Relaxed structures: MoCo4Al5

Biaxial strain was applied to MoCo4Al5 in the (001) plane. Positive strain is tensile. Indices refer to the conventional cell of the ordered crystal (P4/mmm). The atoms and the rest of the lattice relaxed, so that the only stress is the imposed one.

MoCo4Al5 (P4/mmm), relaxed in optPBE-vdW (VASP):
{"group": "P4/mmm", "cell": {"a": 2.848, "c": 15.273}, "sites": [["Al", "1d", 0.5, 0.5, 0.5], ["Al", "2h", 0.5, 0.5, 0.126], ["Al", "2h", 0.5, 0.5, 0.3121], ["Co", "2g", 0, 0, 0.2172], ["Co", "2g", 0, 0, 0.4061], ["Mo", "1a", 0, 0, 0]]}

MoCo4Al5 (P4/mmm), relaxed in r2SCAN+SOC (our DFT code):
{"group": "P4/mmm", "cell": {"a": 2.819, "c": 15.116}, "sites": [["Al", "1d", 0.5, 0.5, 0.5], ["Al", "2h", 0.5, 0.5, 0.1268], ["Al", "2h", 0.5, 0.5, 0.3126], ["Co", "2g", 0, 0, 0.2179], ["Co", "2g", 0, 0, 0.4064], ["Mo", "1a", 0, 0, 0]]}

MoCo4Al5 (P4/mmm), relaxed in HSE03 (our DFT code):
{"group": "P4/mmm", "cell": {"a": 2.812, "c": 15.024}, "sites": [["Al", "1d", 0.5, 0.5, 0.5], ["Al", "2h", 0.5, 0.5, 0.1258], ["Al", "2h", 0.5, 0.5, 0.3123], ["Co", "2g", 0, 0, 0.2179], ["Co", "2g", 0, 0, 0.4063], ["Mo", "1a", 0, 0, 0]]}

MoCo4Al5 (P4/mmm), -2.4% biaxial strain in the (001) plane, relaxed in r2SCAN (our DFT code):
{"group": "P4/mmm", "cell": {"a": 2.752, "c": 15.699}, "sites": [["Al", "1d", 0.5, 0.5, 0.5], ["Al", "2h", 0.5, 0.5, 0.1294], ["Al", "2h", 0.5, 0.5, 0.315], ["Co", "2g", 0, 0, 0.2221], ["Co", "2g", 0, 0, 0.408], ["Mo", "1a", 0, 0, 0]]}

MoCo4Al5 (P4/mmm), -2.4% biaxial strain in the (001) plane, relaxed in PBEsol (our DFT code):
{"group": "P4/mmm", "cell": {"a": 2.75, "c": 15.705}, "sites": [["Al", "1d", 0.5, 0.5, 0.5], ["Al", "2h", 0.5, 0.5, 0.1284], ["Al", "2h", 0.5, 0.5, 0.3143], ["Co", "2g", 0, 0, 0.221], ["Co", "2g", 0, 0, 0.4076], ["Mo", "1a", 0, 0, 0]]}

MoCo4Al5 (P4/mmm), -2.4% biaxial strain in the (001) plane, relaxed in optPBE-vdW (VASP):
{"group": "P4/mmm", "cell": {"a": 2.779, "c": 15.909}, "sites": [["Al", "1d", 0.5, 0.5, 0.5], ["Al", "2h", 0.5, 0.5, 0.1284], ["Al", "2h", 0.5, 0.5, 0.3143], ["Co", "2g", 0, 0, 0.221], ["Co", "2g", 0, 0, 0.4077], ["Mo", "1a", 0, 0, 0]]}

MoCo4Al5 (P4/mmm), -2.4% biaxial strain in the (001) plane, relaxed in r2SCAN+SOC (our DFT code):
{"group": "P4/mmm", "cell": {"a": 2.752, "c": 15.7}, "sites": [["Al", "1d", 0.5, 0.5, 0.5], ["Al", "2h", 0.5, 0.5, 0.1293], ["Al", "2h", 0.5, 0.5, 0.3149], ["Co", "2g", 0, 0, 0.222], ["Co", "2g", 0, 0, 0.408], ["Mo", "1a", 0, 0, 0]]}

MoCo4Al5 (P4/mmm), -2.4% biaxial strain in the (001) plane, relaxed in HSE06 (our DFT code):
{"group": "P4/mmm", "cell": {"a": 2.743, "c": 15.64}, "sites": [["Al", "1d", 0.5, 0.5, 0.5], ["Al", "2h", 0.5, 0.5, 0.1307], ["Al", "2h", 0.5, 0.5, 0.3157], ["Co", "2g", 0, 0, 0.2243], ["Co", "2g", 0, 0, 0.4089], ["Mo", "1a", 0, 0, 0]]}

MoCo4Al5 (P4/mmm), -2.4% biaxial strain in the (001) plane, relaxed in HSE03 (our DFT code):
{"group": "P4/mmm", "cell": {"a": 2.745, "c": 15.664}, "sites": [["Al", "1d", 0.5, 0.5, 0.5], ["Al", "2h", 0.5, 0.5, 0.1307], ["Al", "2h", 0.5, 0.5, 0.3157], ["Co", "2g", 0, 0, 0.2242], ["Co", "2g", 0, 0, 0.4089], ["Mo", "1a", 0, 0, 0]]}

MoCo4Al5 (P4/mmm), -1.2% biaxial strain in the (001) plane, relaxed in r2SCAN (our DFT code):
{"group": "P4/mmm", "cell": {"a": 2.786, "c": 15.436}, "sites": [["Al", "1d", 0.5, 0.5, 0.5], ["Al", "2h", 0.5, 0.5, 0.1284], ["Al", "2h", 0.5, 0.5, 0.314], ["Co", "2g", 0, 0, 0.2201], ["Co", "2g", 0, 0, 0.4073], ["Mo", "1a", 0, 0, 0]]}

MoCo4Al5 (P4/mmm), -1.2% biaxial strain in the (001) plane, relaxed in PBEsol (our DFT code):
{"group": "P4/mmm", "cell": {"a": 2.784, "c": 15.408}, "sites": [["Al", "1d", 0.5, 0.5, 0.5], ["Al", "2h", 0.5, 0.5, 0.1274], ["Al", "2h", 0.5, 0.5, 0.3134], ["Co", "2g", 0, 0, 0.2192], ["Co", "2g", 0, 0, 0.4069], ["Mo", "1a", 0, 0, 0]]}

MoCo4Al5 (P4/mmm), -1.2% biaxial strain in the (001) plane, relaxed in optPBE-vdW (VASP):
{"group": "P4/mmm", "cell": {"a": 2.814, "c": 15.621}, "sites": [["Al", "1d", 0.5, 0.5, 0.5], ["Al", "2h", 0.5, 0.5, 0.1276], ["Al", "2h", 0.5, 0.5, 0.3135], ["Co", "2g", 0, 0, 0.2194], ["Co", "2g", 0, 0, 0.407], ["Mo", "1a", 0, 0, 0]]}

MoCo4Al5 (P4/mmm), -1.2% biaxial strain in the (001) plane, relaxed in r2SCAN+SOC (our DFT code):
{"group": "P4/mmm", "cell": {"a": 2.786, "c": 15.431}, "sites": [["Al", "1d", 0.5, 0.5, 0.5], ["Al", "2h", 0.5, 0.5, 0.1283], ["Al", "2h", 0.5, 0.5, 0.3139], ["Co", "2g", 0, 0, 0.22], ["Co", "2g", 0, 0, 0.4073], ["Mo", "1a", 0, 0, 0]]}

MoCo4Al5 (P4/mmm), -1.2% biaxial strain in the (001) plane, relaxed in HSE06 (our DFT code):
{"group": "P4/mmm", "cell": {"a": 2.777, "c": 15.119}, "sites": [["Al", "1d", 0.5, 0.5, 0.5], ["Al", "2h", 0.5, 0.5, 0.126], ["Al", "2h", 0.5, 0.5, 0.3125], ["Co", "2g", 0, 0, 0.2182], ["Co", "2g", 0, 0, 0.4064], ["Mo", "1a", 0, 0, 0]]}

MoCo4Al5 (P4/mmm), -1.2% biaxial strain in the (001) plane, relaxed in HSE03 (our DFT code):
{"group": "P4/mmm", "cell": {"a": 2.779, "c": 15.162}, "sites": [["Al", "1d", 0.5, 0.5, 0.5], ["Al", "2h", 0.5, 0.5, 0.126], ["Al", "2h", 0.5, 0.5, 0.3125], ["Co", "2g", 0, 0, 0.2182], ["Co", "2g", 0, 0, 0.4064], ["Mo", "1a", 0, 0, 0]]}

MoCo4Al5 (P4/mmm), +1.2% biaxial strain in the (001) plane, relaxed in r2SCAN (our DFT code):
{"group": "P4/mmm", "cell": {"a": 2.854, "c": 14.946}, "sites": [["Al", "1d", 0.5, 0.5, 0.5], ["Al", "2h", 0.5, 0.5, 0.1262], ["Al", "2h", 0.5, 0.5, 0.3121], ["Co", "2g", 0, 0, 0.2175], ["Co", "2g", 0, 0, 0.4062], ["Mo", "1a", 0, 0, 0]]}

MoCo4Al5 (P4/mmm), +1.2% biaxial strain in the (001) plane, relaxed in PBEsol (our DFT code):
{"group": "P4/mmm", "cell": {"a": 2.851, "c": 14.891}, "sites": [["Al", "1d", 0.5, 0.5, 0.5], ["Al", "2h", 0.5, 0.5, 0.1252], ["Al", "2h", 0.5, 0.5, 0.3116], ["Co", "2g", 0, 0, 0.2167], ["Co", "2g", 0, 0, 0.4059], ["Mo", "1a", 0, 0, 0]]}

MoCo4Al5 (P4/mmm), +1.2% biaxial strain in the (001) plane, relaxed in optPBE-vdW (VASP):
{"group": "P4/mmm", "cell": {"a": 2.882, "c": 15.075}, "sites": [["Al", "1d", 0.5, 0.5, 0.5], ["Al", "2h", 0.5, 0.5, 0.1253], ["Al", "2h", 0.5, 0.5, 0.3117], ["Co", "2g", 0, 0, 0.2167], ["Co", "2g", 0, 0, 0.4059], ["Mo", "1a", 0, 0, 0]]}

MoCo4Al5 (P4/mmm), +1.2% biaxial strain in the (001) plane, relaxed in r2SCAN+SOC (our DFT code):
{"group": "P4/mmm", "cell": {"a": 2.853, "c": 14.948}, "sites": [["Al", "1d", 0.5, 0.5, 0.5], ["Al", "2h", 0.5, 0.5, 0.1262], ["Al", "2h", 0.5, 0.5, 0.3122], ["Co", "2g", 0, 0, 0.2175], ["Co", "2g", 0, 0, 0.4062], ["Mo", "1a", 0, 0, 0]]}

MoCo4Al5 (P4/mmm), +1.2% biaxial strain in the (001) plane, relaxed in HSE06 (our DFT code):
{"group": "P4/mmm", "cell": {"a": 2.845, "c": 14.879}, "sites": [["Al", "1d", 0.5, 0.5, 0.5], ["Al", "2h", 0.5, 0.5, 0.1255], ["Al", "2h", 0.5, 0.5, 0.312], ["Co", "2g", 0, 0, 0.2177], ["Co", "2g", 0, 0, 0.4062], ["Mo", "1a", 0, 0, 0]]}

MoCo4Al5 (P4/mmm), +1.2% biaxial strain in the (001) plane, relaxed in HSE03 (our DFT code):
{"group": "P4/mmm", "cell": {"a": 2.846, "c": 14.894}, "sites": [["Al", "1d", 0.5, 0.5, 0.5], ["Al", "2h", 0.5, 0.5, 0.1255], ["Al", "2h", 0.5, 0.5, 0.3121], ["Co", "2g", 0, 0, 0.2177], ["Co", "2g", 0, 0, 0.4062], ["Mo", "1a", 0, 0, 0]]}

MoCo4Al5 (P4/mmm), +2.4% biaxial strain in the (001) plane, relaxed in r2SCAN (our DFT code):
{"group": "P4/mmm", "cell": {"a": 2.887, "c": 14.808}, "sites": [["Al", "1d", 0.5, 0.5, 0.5], ["Al", "2h", 0.5, 0.5, 0.1256], ["Al", "2h", 0.5, 0.5, 0.3118], ["Co", "2g", 0, 0, 0.217], ["Co", "2g", 0, 0, 0.406], ["Mo", "1a", 0, 0, 0]]}

MoCo4Al5 (P4/mmm), +2.4% biaxial strain in the (001) plane, relaxed in PBEsol (our DFT code):
{"group": "P4/mmm", "cell": {"a": 2.885, "c": 14.738}, "sites": [["Al", "1d", 0.5, 0.5, 0.5], ["Al", "2h", 0.5, 0.5, 0.1246], ["Al", "2h", 0.5, 0.5, 0.3113], ["Co", "2g", 0, 0, 0.2162], ["Co", "2g", 0, 0, 0.4057], ["Mo", "1a", 0, 0, 0]]}

MoCo4Al5 (P4/mmm), +2.4% biaxial strain in the (001) plane, relaxed in optPBE-vdW (VASP):
{"group": "P4/mmm", "cell": {"a": 2.916, "c": 14.919}, "sites": [["Al", "1d", 0.5, 0.5, 0.5], ["Al", "2h", 0.5, 0.5, 0.1248], ["Al", "2h", 0.5, 0.5, 0.3113], ["Co", "2g", 0, 0, 0.2162], ["Co", "2g", 0, 0, 0.4057], ["Mo", "1a", 0, 0, 0]]}

MoCo4Al5 (P4/mmm), +2.4% biaxial strain in the (001) plane, relaxed in r2SCAN+SOC (our DFT code):
{"group": "P4/mmm", "cell": {"a": 2.887, "c": 14.808}, "sites": [["Al", "1d", 0.5, 0.5, 0.5], ["Al", "2h", 0.5, 0.5, 0.1257], ["Al", "2h", 0.5, 0.5, 0.3118], ["Co", "2g", 0, 0, 0.217], ["Co", "2g", 0, 0, 0.406], ["Mo", "1a", 0, 0, 0]]}

MoCo4Al5 (P4/mmm), +2.4% biaxial strain in the (001) plane, relaxed in HSE06 (our DFT code):
{"group": "P4/mmm", "cell": {"a": 2.878, "c": 14.771}, "sites": [["Al", "1d", 0.5, 0.5, 0.5], ["Al", "2h", 0.5, 0.5, 0.1252], ["Al", "2h", 0.5, 0.5, 0.3118], ["Co", "2g", 0, 0, 0.2174], ["Co", "2g", 0, 0, 0.4061], ["Mo", "1a", 0, 0, 0]]}

MoCo4Al5 (P4/mmm), +2.4% biaxial strain in the (001) plane, relaxed in HSE03 (our DFT code):
{"group": "P4/mmm", "cell": {"a": 2.88, "c": 14.784}, "sites": [["Al", "1d", 0.5, 0.5, 0.5], ["Al", "2h", 0.5, 0.5, 0.1252], ["Al", "2h", 0.5, 0.5, 0.3119], ["Co", "2g", 0, 0, 0.2174], ["Co", "2g", 0, 0, 0.4061], ["Mo", "1a", 0, 0, 0]]}

MoCo4Al5 (P4/mmm), +2.4% biaxial strain in the (001) plane, other dimensions held, relaxed in r2SCAN (our DFT code):
{"group": "P4/mmm", "cell": {"a": 2.887, "c": 15.107}, "sites": [["Al", "1d", 0.5, 0.5, 0.5], ["Al", "2h", 0.5, 0.5, 0.1264], ["Al", "2h", 0.5, 0.5, 0.3122], ["Co", "2g", 0, 0, 0.2177], ["Co", "2g", 0, 0, 0.4063], ["Mo", "1a", 0, 0, 0]]}

MoCo4Al5 (P4/mmm), +2.4% biaxial strain in the (001) plane, other dimensions held, relaxed in PBEsol (our DFT code):
{"group": "P4/mmm", "cell": {"a": 2.885, "c": 15.076}, "sites": [["Al", "1d", 0.5, 0.5, 0.5], ["Al", "2h", 0.5, 0.5, 0.1255], ["Al", "2h", 0.5, 0.5, 0.3118], ["Co", "2g", 0, 0, 0.2169], ["Co", "2g", 0, 0, 0.4059], ["Mo", "1a", 0, 0, 0]]}

MoCo4Al5 (P4/mmm), +2.4% biaxial strain in the (001) plane, other dimensions held, relaxed in optPBE-vdW (VASP):
{"group": "P4/mmm", "cell": {"a": 2.916, "c": 15.271}, "sites": [["Al", "1d", 0.5, 0.5, 0.5], ["Al", "2h", 0.5, 0.5, 0.1255], ["Al", "2h", 0.5, 0.5, 0.3117], ["Co", "2g", 0, 0, 0.2168], ["Co", "2g", 0, 0, 0.4059], ["Mo", "1a", 0, 0, 0]]}

MoCo4Al5 (P4/mmm), +2.4% biaxial strain in the (001) plane, other dimensions held, relaxed in r2SCAN+SOC (our DFT code):
{"group": "P4/mmm", "cell": {"a": 2.887, "c": 15.116}, "sites": [["Al", "1d", 0.5, 0.5, 0.5], ["Al", "2h", 0.5, 0.5, 0.1265], ["Al", "2h", 0.5, 0.5, 0.3123], ["Co", "2g", 0, 0, 0.2177], ["Co", "2g", 0, 0, 0.4063], ["Mo", "1a", 0, 0, 0]]}

MoCo4Al5 (P4/mmm), +2.4% biaxial strain in the (001) plane, other dimensions held, relaxed in HSE06 (our DFT code):
{"group": "P4/mmm", "cell": {"a": 2.878, "c": 14.994}, "sites": [["Al", "1d", 0.5, 0.5, 0.5], ["Al", "2h", 0.5, 0.5, 0.1254], ["Al", "2h", 0.5, 0.5, 0.312], ["Co", "2g", 0, 0, 0.2178], ["Co", "2g", 0, 0, 0.4063], ["Mo", "1a", 0, 0, 0]]}

MoCo4Al5 (P4/mmm), +2.4% biaxial strain in the (001) plane, other dimensions held, relaxed in HSE03 (our DFT code):
{"group": "P4/mmm", "cell": {"a": 2.88, "c": 15.014}, "sites": [["Al", "1d", 0.5, 0.5, 0.5], ["Al", "2h", 0.5, 0.5, 0.1255], ["Al", "2h", 0.5, 0.5, 0.3121], ["Co", "2g", 0, 0, 0.2178], ["Co", "2g", 0, 0, 0.4062], ["Mo", "1a", 0, 0, 0]]}
